Relaxed structures: Zr3Au

In Zr3Au, one Au atom in 8 was replaced by Cu, Pd or In. All runs used one cell of 32 atoms, in which the atoms and the lattice relaxed.

Cu substituting for Au in Zr3Au (Pm-3n), 1 in 8, relaxed in r2SCAN (VASP):
{"group": "Im-3", "cell": {"a": 11.001}, "sites": [["Au", "6b", 0, 0, 0.5], ["Au", "8c", 0.25, 0.25, 0.25], ["Cu", "2a", 0, 0, 0], ["Zr", "24g", 0, 0.1246, 0.2489], ["Zr", "24g", 0, 0.3749, 0.2504]]}

Cu substituting for Au in Zr3Au (Pm-3n), 1 in 8, relaxed in PBEsol (VASP):
{"group": "Im-3", "cell": {"a": 10.88}, "sites": [["Au", "6b", 0, 0, 0.5], ["Au", "8c", 0.25, 0.25, 0.25], ["Cu", "2a", 0, 0, 0], ["Zr", "24g", 0, 0.1245, 0.2488], ["Zr", "24g", 0, 0.3749, 0.2504]]}

Pd substituting for Au in Zr3Au (Pm-3n), 1 in 8, relaxed in r2SCAN (VASP):
{"group": "Im-3", "cell": {"a": 11.01}, "sites": [["Au", "6b", 0, 0, 0.5], ["Au", "8c", 0.25, 0.25, 0.25], ["Pd", "2a", 0, 0, 0], ["Zr", "24g", 0, 0.1251, 0.2487], ["Zr", "24g", 0, 0.3754, 0.2499]]}

In substituting for Au in Zr3Au (Pm-3n), 1 in 8, relaxed in r2SCAN (VASP):
{"group": "Im-3", "cell": {"a": 11.046}, "sites": [["Au", "6b", 0, 0, 0.5], ["Au", "8c", 0.25, 0.25, 0.25], ["In", "2a", 0, 0, 0], ["Zr", "24g", 0, 0.1258, 0.254], ["Zr", "24g", 0, 0.3744, 0.2504]]}

In substituting for Au in Zr3Au (Pm-3n), 1 in 8, relaxed in PBEsol (VASP):
{"group": "Im-3", "cell": {"a": 10.924}, "sites": [["Au", "6b", 0, 0, 0.5], ["Au", "8c", 0.25, 0.25, 0.25], ["In", "2a", 0, 0, 0], ["Zr", "24g", 0, 0.1257, 0.2538], ["Zr", "24g", 0, 0.3745, 0.2504]]}
